Crystal record: Ba4TeSI2 (P-1)

Ba4TeSI2 was derived from Ba4TeSI2 (P2/m) by rearranging the Te and I atoms into a pattern of space group P-1.

The geometry is from r2SCAN (VASP, 520 eV cutoff) under symmetry constraints. Single-point runs followed with the hybrid HSE06 (VASP). Values from PBEsol (GPAW) follow a separate relaxation.

Computing times, on virtual CPUs of a shared Intel Xeon server
Method | k-points | One run
r2SCAN (VASP) | 4×4×4 | not given
r2SCAN (GPAW) | 4×4×4 | 61 min on 8 CPUs
PBEsol (GPAW) | 4×4×4 | 5.7 min on 8 CPUs
HSE06 (VASP) | 4×4×4 | not given
One run is the wall time to compute the 16-atom cell from scratch, at fixed geometry with those k-points, plus any analysis of its bands, orbitals and charges, which differs between methods. HSE06 (VASP) takes its exact exchange from every second k-point along each axis.

The formation energy's elemental references include the I2 molecule and the S8 molecule. HSE06 tends to make a metal's bands too wide and its moments too large, so a GGA is often nearer to measurement. The density of states is a broadened average over interpolated bands, and can be 20% or more from the value at the Fermi level itself.

data_Ba4TeSI2
_symmetry_space_group_name_H-M 'P-1'
_symmetry_Int_Tables_number 2
_cell_length_a 9.598
_cell_length_b 9.635
_cell_length_c 9.731
_cell_angle_alpha 60.58
_cell_angle_beta 60.56
_cell_angle_gamma 60.21
loop_
_atom_site_label
_atom_site_fract_x
_atom_site_fract_y
_atom_site_fract_z
S1 0 0.5 0
S2 0.5 0.5 0
Te1 0 0 0
I1 0.5 0 0
Te2 0.5 0 0.5
I2 0 0 0.5
I3 0 0.5 0.5
I4 0.5 0.5 0.5
Ba1 0.2566 0.278 0.2214
Ba2 0.7481 0.2733 0.2183
Ba3 0.2341 0.2573 0.7664
Ba4 0.2645 0.7362 0.2274

Method | Formation energy (eV/atom) | Volume per atom (Å³) | Density of states within 0.4 eV of E_F (states/eV per atom)
r2SCAN | −1.968 | 40.17 | 0.44
HSE06 | n/a | n/a | 0.39
PBEsol | −1.758 | 38.39 | 0.43

It has no band gap in r2SCAN, and the states at the Fermi level are mainly Ba d. It has none in HSE06 either.

At 0 K, the machine-learned potential MACE-MPA-0 finds no imaginary vibration at the zone centre. In r2SCAN another ordering, of space group P2/m, lies 21 meV/atom lower.